Relaxed structures from a DFT study of C on P's site in BP (F-43m)

They can include metastable forms, forms that only their symmetry keeps from distorting, and reference structures, such as a clean host or a free molecule. Many lattices were held, and may come from another functional.

A supercell with the defect (32 B, 1 C and 31 P atoms, charge -1), relaxed in r2SCAN:
64
Lattice="0 9.0641 0 -9.0641 0 0 0 0 9.0641" pbc="T T T"
B -4.548 4.516 0.001
B -2.25 6.814 0.001
B -8.926 0.139 0.138
B -6.937 2.128 0.138
C -7.931 1.133 1.133
P -3.399 1.133 1.133
P -5.701 3.363 1.136
P -1.097 3.363 1.13
P -7.931 5.665 1.133
P -3.399 5.665 1.133
P -5.701 7.967 1.13
P -1.097 7.967 1.136
B -6.937 0.139 2.127
B -8.925 2.128 2.127
B -4.535 2.269 2.268
B -6.796 4.529 2.268
B -2.25 4.516 2.264
B -4.548 6.814 2.264
B -0.002 6.801 2.268
B -2.263 9.062 2.268
P -5.701 1.136 3.363
P -1.097 1.13 3.363
P -7.928 3.363 3.363
P -3.396 3.397 3.396
P -5.668 5.669 3.396
P -1.13 5.662 3.396
P -3.402 7.934 3.396
P -7.934 7.967 3.363
B -4.548 0.002 4.515
B -6.796 2.269 4.529
B -2.25 2.265 4.515
B -9.062 4.516 4.515
B -4.532 4.532 4.531
B -6.8 6.815 4.515
B -2.266 6.799 4.531
B -0.002 9.062 4.529
P -7.931 1.133 5.665
P -3.399 1.133 5.665
P -5.668 3.397 5.668
P -1.13 3.396 5.661
P -7.931 5.665 5.665
P -3.399 5.665 5.665
P -5.668 7.934 5.661
P -1.13 7.934 5.668
B -2.25 0.002 6.814
B -4.548 2.265 6.814
B -0.002 2.269 6.801
B -6.8 4.516 6.814
B -2.266 4.532 6.798
B -9.062 6.814 6.814
B -4.532 6.799 6.798
B -6.796 9.062 6.801
P -3.402 3.397 7.933
P -5.668 5.662 7.933
P -1.13 5.669 7.933
P -3.396 7.934 7.933
P -5.701 1.13 7.967
P -1.097 1.136 7.967
P -7.934 3.363 7.967
P -7.928 7.967 7.967
B -2.263 2.269 9.061
B -0.002 4.529 9.061
B -6.796 6.801 9.061
B -4.535 9.062 9.061

A supercell with the defect (108 B, 1 C and 107 P atoms, charge -1), relaxed in r2SCAN:
216
Lattice="0 13.5962 0 -13.5962 0 0 0 0 13.5962" pbc="T T T"
B -4.528 0.002 0.002
B -6.801 2.264 0.002
B -9.088 4.508 0.006
B -4.53 4.53 0
B -11.332 6.795 0.002
B -6.803 6.793 0.001
B -2.263 6.797 0
B -13.594 9.068 0.002
B -9.066 9.066 0
B -4.526 9.07 0.001
B -6.8 11.333 0
B -2.241 11.355 0.005
B -13.454 0.143 0.141
B -11.472 2.124 0.142
C -12.464 1.132 1.134
P -7.939 1.133 1.133
P -3.391 1.133 1.133
P -10.239 3.357 1.137
P -5.665 3.397 1.133
P -1.092 3.358 1.13
P -12.463 5.657 1.133
P -7.944 5.652 1.134
P -3.387 5.653 1.133
P -10.199 7.931 1.133
P -5.665 7.931 1.133
P -1.131 7.931 1.133
P -12.463 10.205 1.133
P -7.944 10.209 1.133
P -3.387 10.209 1.134
P -10.239 12.504 1.13
P -5.665 12.465 1.133
P -1.092 12.504 1.136
B -11.472 0.143 2.123
B -13.454 2.125 2.123
B -6.801 0.002 2.264
B -9.071 2.269 2.269
B -4.528 2.264 2.264
B -11.327 4.525 2.269
B -6.8 4.53 2.266
B -2.241 4.508 2.26
B -13.594 6.795 2.264
B -9.066 6.797 2.266
B -4.526 6.793 2.265
B -11.332 9.068 2.264
B -6.803 9.07 2.265
B -2.263 9.066 2.266
B -4.53 11.333 2.266
B -0.002 11.338 2.268
B -9.088 11.355 2.26
B -2.258 13.594 2.268
P -10.239 1.136 3.358
P -5.665 1.133 3.397
P -1.092 1.13 3.358
P -12.46 3.358 3.358
P -7.935 3.397 3.397
P -3.39 3.394 3.395
P -10.2 5.662 3.397
P -5.664 5.663 3.397
P -1.129 5.655 3.395
P -12.463 7.931 3.397
P -7.933 7.932 3.397
P -3.397 7.93 3.397
P -10.202 10.206 3.395
P -5.666 10.199 3.397
P -1.131 10.2 3.397
P -12.466 12.504 3.358
P -7.941 12.468 3.395
P -3.396 12.465 3.397
B -9.088 0.006 4.508
B -4.53 0 4.529
B -11.327 2.269 4.525
B -6.8 2.267 4.53
B -2.241 2.261 4.507
B -13.59 4.508 4.508
B -9.064 4.532 4.532
B -4.528 4.529 4.528
B -11.33 6.797 4.53
B -6.798 6.798 4.531
B -2.262 6.794 4.528
B -9.068 9.068 4.528
B -4.532 9.064 4.53
B 0 9.066 4.529
B -6.802 11.334 4.528
B -2.265 11.331 4.531
B -11.335 11.355 4.507
B -0.002 13.594 4.524
P -12.463 1.133 5.657
P -7.944 1.133 5.653
P -3.387 1.132 5.653
P -10.199 3.397 5.662
P -5.664 3.397 5.663
P -1.129 3.394 5.656
P -12.463 5.653 5.653
P -7.932 5.664 5.665
P -3.397 5.663 5.663
P -10.199 7.932 5.663
P -5.665 7.931 5.664
P -1.131 7.93 5.663
P -12.464 10.209 5.653
P -7.933 10.199 5.663
P -3.398 10.198 5.664
P -10.202 12.468 5.656
P -5.666 12.465 5.663
P -1.131 12.465 5.662
B -11.332 0.002 6.794
B -6.803 0.001 6.793
B -2.263 0 6.796
B -13.594 2.264 6.794
B -9.066 2.267 6.796
B -4.526 2.265 6.792
B -11.33 4.53 6.796
B -6.798 4.531 6.798
B -2.262 4.529 6.794
B -13.595 6.793 6.793
B -9.065 6.798 6.798
B -4.531 6.797 6.797
B -11.331 9.07 6.792
B -6.799 9.065 6.797
B -2.264 9.064 6.798
B -9.068 11.334 6.794
B -4.532 11.332 6.798
B 0 11.333 6.796
P -10.199 1.133 7.931
P -5.665 1.133 7.931
P -1.131 1.133 7.931
P -12.463 3.397 7.931
P -7.934 3.397 7.933
P -3.397 3.397 7.93
P -10.199 5.663 7.933
P -5.665 5.664 7.931
P -1.131 5.663 7.93
P -12.463 7.931 7.931
P -7.932 7.931 7.931
P -3.398 7.931 7.931
P -10.199 10.199 7.93
P -5.665 10.198 7.931
P -1.131 10.199 7.932
P -12.463 12.465 7.931
P -7.933 12.465 7.93
P -3.397 12.465 7.932
B -13.594 0.002 9.067
B -9.066 0 9.066
B -4.526 0.001 9.069
B -11.332 2.264 9.067
B -6.803 2.265 9.069
B -2.263 2.267 9.066
B -9.068 4.528 9.068
B -4.532 4.531 9.064
B 0 4.53 9.066
B -11.331 6.793 9.069
B -6.799 6.797 9.065
B -2.264 6.798 9.064
B -13.595 9.07 9.069
B -9.065 9.064 9.064
B -4.531 9.065 9.065
B -11.33 11.333 9.066
B -6.798 11.332 9.064
B -2.262 11.334 9.068
P -12.463 1.133 10.206
P -7.944 1.132 10.21
P -3.387 1.133 10.21
P -10.202 3.394 10.207
P -5.667 3.397 10.2
P -1.131 3.397 10.201
P -12.464 5.652 10.21
P -7.933 5.663 10.2
P -3.398 5.664 10.198
P -10.199 7.93 10.2
P -5.665 7.931 10.198
P -1.131 7.932 10.199
P -12.463 10.209 10.21
P -7.932 10.198 10.198
P -3.397 10.199 10.199
P -10.2 12.465 10.201
P -5.664 12.465 10.199
P -1.129 12.468 10.207
B -6.8 0 11.332
B -4.53 2.267 11.332
B -0.003 2.269 11.337
B -6.802 4.528 11.334
B -2.266 4.532 11.33
B -9.068 6.794 11.334
B -4.532 6.798 11.331
B 0 6.797 11.332
B -11.33 9.066 11.332
B -6.798 9.064 11.331
B -2.262 9.068 11.334
B -9.064 11.331 11.33
B -4.528 11.334 11.334
B -11.327 13.594 11.337
B -2.241 0.006 11.354
B -9.088 2.26 11.355
B -11.336 4.508 11.355
B -13.59 11.355 11.354
P -10.239 1.129 12.505
P -5.665 1.133 12.465
P -1.092 1.136 12.505
P -12.467 3.357 12.505
P -7.941 3.394 12.468
P -3.396 3.397 12.465
P -10.202 5.655 12.468
P -5.667 5.663 12.465
P -1.131 5.662 12.466
P -12.463 7.931 12.465
P -7.934 7.93 12.465
P -3.397 7.932 12.465
P -10.199 10.2 12.465
P -5.664 10.199 12.465
P -1.129 10.206 12.468
P -12.46 12.504 12.505
P -7.935 12.465 12.466
P -3.39 12.468 12.468
B -2.259 2.269 13.593
B -0.003 4.525 13.593
B -11.327 11.337 13.593
B -9.071 13.594 13.593

A supercell with the defect (32 B, 1 C and 31 P atoms, charge -1), relaxed in HSE06 with r2SCAN's correction to the forces for the k-mesh:
64
Lattice="0 9.0329 0 -9.0329 0 0 0 0 9.0329" pbc="T T T"
B -4.532 4.501 0.001
B -2.24 6.793 0.001
B -8.891 0.142 0.139
B -6.914 2.119 0.139
C -7.905 1.128 1.13
P -3.389 1.128 1.131
P -5.684 3.349 1.132
P -1.093 3.349 1.128
P -7.905 5.644 1.131
P -3.389 5.644 1.131
P -5.684 7.939 1.128
P -1.094 7.939 1.133
B -6.914 0.142 2.116
B -8.891 2.119 2.116
B -4.518 2.262 2.259
B -6.771 4.515 2.259
B -2.24 4.501 2.255
B -4.532 6.793 2.255
B -0.001 6.779 2.259
B -2.254 9.032 2.259
P -5.684 1.13 3.352
P -1.094 1.125 3.352
P -7.903 3.349 3.352
P -3.385 3.383 3.386
P -5.65 5.647 3.386
P -1.128 5.641 3.386
P -7.908 7.939 3.352
P -3.392 7.905 3.386
B -4.532 0.003 4.499
B -6.771 2.262 4.512
B -2.24 2.257 4.499
B -9.029 4.501 4.499
B -4.515 4.518 4.515
B -6.775 6.793 4.499
B -2.257 6.776 4.515
B -0.001 9.032 4.512
P -7.905 1.128 5.647
P -3.389 1.128 5.647
P -1.128 3.383 5.644
P -7.905 5.644 5.647
P -3.389 5.644 5.647
P -5.65 7.905 5.644
P -5.65 3.383 5.65
P -1.128 7.905 5.65
B -6.771 -0.001 6.776
B -2.24 0.003 6.79
B -4.532 2.258 6.79
B -0.001 2.262 6.776
B -6.775 4.501 6.79
B -2.256 4.518 6.774
B -9.029 6.793 6.79
B -4.515 6.777 6.774
P -5.684 1.126 7.942
P -1.093 1.13 7.942
P -7.907 3.349 7.942
P -3.392 3.383 7.908
P -5.65 5.641 7.908
P -1.128 5.647 7.908
P -7.903 7.939 7.942
P -3.385 7.905 7.908
B -4.518 -0.001 9.029
B -2.254 2.262 9.029
B -0.001 4.515 9.029
B -6.771 6.779 9.029

A supercell with the defect (32 B, 1 C and 31 P atoms, charge -1), relaxed in PBEsol with r2SCAN's correction to the forces for the k-mesh:
64
Lattice="0 9.0421 0 -9.0421 0 0 0 0 9.0421" pbc="T T T"
B -4.537 4.505 0.001
B -2.242 6.8 0.001
B -8.898 0.145 0.141
B -6.924 2.118 0.142
C -7.914 1.128 1.132
P -3.392 1.129 1.132
P -5.691 3.351 1.132
P -1.093 3.351 1.131
P -3.392 5.65 1.132
P -7.913 5.65 1.132
P -5.691 7.949 1.131
P -1.093 7.949 1.132
B -6.923 0.145 2.116
B -8.898 2.119 2.116
B -2.256 -0.001 2.261
B -4.523 2.264 2.261
B -6.778 4.519 2.261
B -2.242 4.505 2.257
B -4.537 6.8 2.257
B -0.001 6.786 2.261
P -5.691 1.13 3.354
P -1.093 1.128 3.354
P -7.913 3.351 3.354
P -3.389 3.387 3.389
P -1.129 5.647 3.389
P -5.656 5.653 3.389
P -7.914 7.949 3.354
P -3.395 7.913 3.389
B -4.537 0.004 4.503
B -0.001 -0.001 4.516
B -6.778 2.264 4.516
B -2.242 2.26 4.503
B -9.039 4.505 4.503
B -4.52 4.522 4.519
B -6.782 6.8 4.503
B -2.259 6.783 4.519
P -1.129 3.387 5.65
P -5.656 7.913 5.65
P -7.913 1.129 5.653
P -3.392 1.129 5.653
P -5.655 3.387 5.656
P -7.913 5.65 5.653
P -3.392 5.65 5.653
P -1.129 7.913 5.656
B -6.778 -0.001 6.783
B -2.242 0.004 6.797
B -4.537 2.26 6.797
B -0.001 2.264 6.783
B -6.783 4.505 6.797
B -2.259 4.522 6.781
B -9.039 6.8 6.797
B -4.52 6.783 6.781
P -3.395 3.387 7.916
P -5.655 5.647 7.916
P -1.129 5.653 7.916
P -3.389 7.913 7.916
P -5.691 1.128 7.951
P -1.093 1.13 7.951
P -7.914 3.351 7.951
P -7.913 7.949 7.951
B -4.523 -0.001 9.039
B -2.256 2.264 9.039
B -0.001 4.519 9.039
B -6.778 6.786 9.039
